GaAlS2 (Pnma)

GaAlS2 was derived from GaAlTe2 (Pnma) by replacing Te by S.

How was it computed?
Our DFT code relaxed the cell in r2SCAN, with our DFT code's soft PAW datasets, plane waves to 500 eV, Gaussian smearing of 0.02 eV. That geometry also served for the hybrid HSE06 (our DFT code).

Computing times, on virtual CPUs of a shared AMD EPYC server
Method | k-points | One run
r2SCAN (our DFT code) | 4×6×2 | 57 s on 1 CPU
TASK (GPAW) | 4×6×2 | not given
HSE06 (our DFT code) | 2×4×1 | 45 s on 1 CPU
DD-r2SCANH (our DFT code) | 2×4×1 | 72 s on 1 CPU
One run is the wall time to compute the 16-atom cell from scratch, at fixed geometry with those k-points, plus any analysis of its bands, orbitals and charges, which differs between methods. One run of DD-r2SCANH (our DFT code) leaves out the run for its permittivity.

The formation energy's elemental references include the S8 molecule. For the thermal conductivity, force constants were fitted to randomly displaced supercells, with k-meshes of their own, for the phonons' Boltzmann equation with three-phonon, four-phonon and isotope scattering. The crystal is perfect, ordered and at its 0 K volume, and conduction and scattering by electrons are left out. With r2SCAN or PBEsol, half of about 90 measured crystals came within a fifth and nine in ten within a factor of 2, not counting the softest and most anharmonic, for which no value is given. Heat that tunnels between modes is added, by Wigner's formula. A random alloy can conduct several times less than an ordered one, and tens of times less if its masses differ widely. A learned potential lacks long-range dipole forces, and is typically 10 to 25% from DFT.

Where are the atoms?
data_GaAlS2
_symmetry_space_group_name_H-M 'Pnma'
_symmetry_Int_Tables_number 62
_cell_length_a 6.075
_cell_length_b 3.684
_cell_length_c 15.53
_cell_angle_alpha 90
_cell_angle_beta 90
_cell_angle_gamma 90
loop_
_atom_site_label
_atom_site_fract_x
_atom_site_fract_y
_atom_site_fract_z
Al1 0.3262 0.25 0.1808
Ga1 0.14 0.25 0.9387
S1 0.0677 0.25 0.6073
S2 0.4511 0.25 0.318

What is known of its stability?
At 0 K, r2SCAN finds no imaginary vibration at the zone centre.

What does the calculation predict?
Property | r2SCAN | HSE06
Band gap (eV) | 1.62 | 1.92
Formation energy (eV/atom) | −0.895 | n/a
Volume per atom (Å³) | 21.72 | n/a
Mean lattice thermal conductivity at 300 K (W/(m K)) | 2.50 | n/a

In r2SCAN the gap is indirect; the valence edge is mainly Ga s and S p. The machine-learned potential PET-OMat-S disagrees on the mean lattice thermal conductivity at 300 K, giving 1.76 W/(m K).